Relaxed structures: CuAlS2

In CuAlS2, a fraction x of the Cu atoms was replaced by Ag. Every composition used one cell of 8 atoms with 2 of these sites, and the atoms and the lattice relaxed.

CuAlS2 (I-42d), relaxed in PBE (VASP):
{"group": "I-42d", "cell": {"a": 5.336, "c": 10.551}, "sites": [["Al", "4b", 0, 0, 0.5], ["Cu", "4a", 0, 0, 0], ["S", "8d", 0.243, 0.75, 0.625]]}

CuAlS2 (I-42d), relaxed in LDA (SIESTA):
{"group": "I-42d", "cell": {"a": 5.231, "c": 10.424}, "sites": [["Al", "4b", 0, 0, 0.5], ["Cu", "4a", 0, 0, 0], ["S", "8d", 0.2491, 0.75, 0.625]]}

CuAgAl2S4 (I-4), relaxed in PBE (VASP):
{"group": "I-4", "cell": {"a": 5.518, "c": 10.586}, "sites": [["Ag", "2a", 0, 0, 0], ["Al", "2b", 0, 0, 0.5], ["Al", "2d", 0, 0.5, 0.75], ["Cu", "2c", 0, 0.5, 0.25], ["S", "8g", 0.2249, 0.7652, 0.6324]]}

CuAgAl2S4 (I-4), relaxed in LDA (SIESTA):
{"group": "I-4", "cell": {"a": 5.393, "c": 10.47}, "sites": [["Ag", "2a", 0, 0, 0], ["Al", "2b", 0, 0, 0.5], ["Al", "2d", 0, 0.5, 0.75], ["Cu", "2c", 0, 0.5, 0.25], ["S", "8g", 0.2321, 0.7654, 0.6323]]}

AgAlS2 (I-42d), relaxed in PBE (VASP):
{"group": "I-42d", "cell": {"a": 5.74, "c": 10.501}, "sites": [["Ag", "4a", 0, 0, 0], ["Al", "4b", 0, 0, 0.5], ["S", "8d", 0.2064, 0.75, 0.625]]}
